Computed properties of SnTiMoSe6 (Cm)

SnTiMoSe6 was derived from SnTiMoS6 (Cm; itself made from SnS2 by substitution) by replacing S by Se.

Method
The geometry is from rev-vdW-DF2 (VASP, 450 eV cutoff) under symmetry constraints.

Computing times, on virtual CPUs of a shared server
Method | k-points | One run
rev-vdW-DF2 (VASP) | 9×9×4 | 2.2 min on 6 CPUs
LAK (VASP) | 9×9×4 | 3.7 min on 6 CPUs
One run is the wall time to compute the 9-atom cell from scratch, at fixed geometry with those k-points, plus any analysis of its bands, orbitals and charges, which differs between methods.

A machine-learned potential finds that this structure, once disturbed, distorts and gains at least 25 meV per atom. The density of states is a broadened average over interpolated bands, and can be 20% or more from the value at the Fermi level itself.

Structure
The crystal is monoclinic (Cm). Its primitive cell in extended XYZ format, in Å:
9
Lattice="0 -3.5022 0 -6.8984 1.7511 -0.1801 2.4121 0 -8.337" pbc="T T T"
Se -2.753 0 -8.387
Se -3.172 0 -2.949
Se 0.589 0 -2.635
Se -5.099 -1.751 -6.122
Se -1.007 -1.751 -5.197
Se -1.99 -1.751 -0.227
Ti -0.151 0 -0.204
Mo -1.26 -1.751 -2.661
Sn -3.101 0 -5.687

Properties
Property | rev-vdW-DF2
Formation energy (eV/atom) | −0.607
Volume per atom (Å³) | 22.55
Density of states at E_F (states/eV per atom) | 0.45

It has no band gap in rev-vdW-DF2, and the states at the Fermi level are mainly Mo d and Se p. With 12×12×5 k-points in place of 9×9×4, rev-vdW-DF2 gives a density of states at E_F of 0.49 states/eV per atom.